Computed properties of La2LiCuZn4 (Amm2)

This crystal was built from La2PdCuZn4 (Amm2) by replacing Pd by Li.

We optimised the atoms and lattice with plane-wave r2SCAN in our DFT code, keeping the symmetry. For comparison we relaxed it with the hybrid HSE06 (our DFT code) and PBEsol (our DFT code).

Computing times, on virtual CPUs of a shared Intel Xeon server
Method | k-points | One run
r2SCAN (our DFT code) | 5×9×9 | 3.7 min on 1 CPU
PBEsol (our DFT code) | 5×9×9 | 1.9 min on 1 CPU
HSE06 (our DFT code) | 4×7×7 | 5.6 min on 4 CPUs
One run is the wall time to compute the 8-atom cell from scratch, at fixed geometry with those k-points, plus any analysis of its bands, orbitals and charges, which differs between methods.

HSE06 tends to make a metal's bands too wide and its moments too large, so a GGA is often nearer to measurement. The density of states is a broadened average over interpolated bands, and can be 20% or more from the value at the Fermi level itself.

The crystal is orthorhombic (Amm2). Its primitive cell in JSON:
{"lattice_angstrom": [[7.032, 0.0, 0.0], [0.0, 2.2792, 4.8598], [0.0, -2.2792, 4.8598]], "species": ["Cu", "Zn", "Zn", "Zn", "Zn", "Li", "La", "La"], "fractional": [[0.5, 0.8534, 0.8534], [0.1891, 0.7038, 0.7038], [0.8109, 0.7038, 0.7038], [0.3164, 0.4341, 0.4341], [0.6836, 0.4341, 0.4341], [0.0, 0.2868, 0.2868], [0.0, 0.9924, 0.9924], [0.5, 0.146, 0.146]]}

Property | r2SCAN | HSE06 | PBEsol
Formation energy (eV/atom) | −0.256 | −0.266 | −0.227
Volume per atom (Å³) | 19.47 | 20.05 | 18.79
Bulk modulus (GPa) | n/a | n/a | 62
Density of states at E_F (states/eV per atom) | 0.47 | 0.36 | 0.57
Shear modulus (GPa) | n/a | n/a | 24
Debye temperature from elasticity (K) | n/a | n/a | 236

It has no band gap in r2SCAN. It has none in HSE06 either. VdW-DF2 in the program VASP disagrees on the volume per atom, giving 22.22 Å³. PBEsol in the program GPAW has no result, as it didn't converge within the allowed steps.

At 0 K, PBEsol finds an imaginary vibration in a supercell of 144 atoms, which may only come from too few k-points.